Crystal record: Hf3Cu (P4/mmm)

Hf3Cu was built from Hf3Pd (P4/mmm) by replacing Pd by Cu.

Method
We optimised the atoms and lattice with plane-wave r2SCAN in our DFT code, keeping the symmetry. For comparison we relaxed it with the hybrid HSE06 (our DFT code).

Computing times, on virtual CPUs of a shared AMD EPYC server
Method | k-points | One run
r2SCAN (our DFT code) | 11×11×5 | 28 s on 1 CPU
LAK (VASP) | 11×11×5 | not given
HSE06 (our DFT code) | 9×9×4 | 35 s on 4 CPUs
One run is the wall time to compute the 4-atom cell from scratch, at fixed geometry with those k-points, plus any analysis of its bands, orbitals and charges, which differs between methods.

The plasma energy is the unscreened one, from the bands' slopes on the Fermi surface, which was sampled on a fine grid of its own, and not on the k-mesh. It is not the plasmon's energy, which is shifted by transitions between bands. Among metals that have been measured, Drude fits to optical data mostly come within 10% of such values for simple and noble metals. They are up to about 40% lower for transition metals and their compounds, and lower still for strongly correlated ones. The mean over directions is a root mean square. Spin-orbit coupling can matter with Hf: in tests on metals with 5d elements, it lowered the plasma energy by 5% typically and 17% at most. The resistivity is only the part that phonons cause in a perfect, ordered crystal, by the Boltzmann equation with harmonic phonons and no thermal expansion. In tests, half of 74 compounds measured 1.1 to 2 times r2SCAN's value, or 1.2 to 2.1 times PBEsol's, in part from their defects. A quarter measured more, carbides often several times as much, and a few about a third less than was computed. Spin-orbit coupling is left out, and can matter with Hf: in tests with Ta, W, Re, Ir and Pt, leaving it out put the resistivity 4 to 36% low. The mean over directions is the inverse of the mean conductivity, and is near a polycrystal's value. HSE06 tends to make a metal's bands too wide and its moments too large, so a GGA is often nearer to measurement.

Structure
data_Hf3Cu
_symmetry_space_group_name_H-M 'P4/mmm'
_symmetry_Int_Tables_number 123
_cell_length_a 3.15
_cell_length_b 3.15
_cell_length_c 7.836
_cell_angle_alpha 90
_cell_angle_beta 90
_cell_angle_gamma 90
loop_
_atom_site_label
_atom_site_fract_x
_atom_site_fract_y
_atom_site_fract_z
Cu1 0 0 0.5
Hf1 0 0 0
Hf2 0.5 0.5 0.279

Properties
Property | r2SCAN | HSE06
Formation energy (eV/atom) | −0.074 | −0.043
Volume per atom (Å³) | 19.44 | 19.91
Resistivity from phonons at 300 K (mean over directions), in μΩ cm | 51.5 | n/a
Drude plasma energy (mean over directions), in eV | 2.90 | n/a

It has no band gap in r2SCAN, and the states at the Fermi level are mainly Hf d. It has none in HSE06 either.

Stability
At 0 K, r2SCAN finds no imaginary vibration in a supercell of 128 atoms.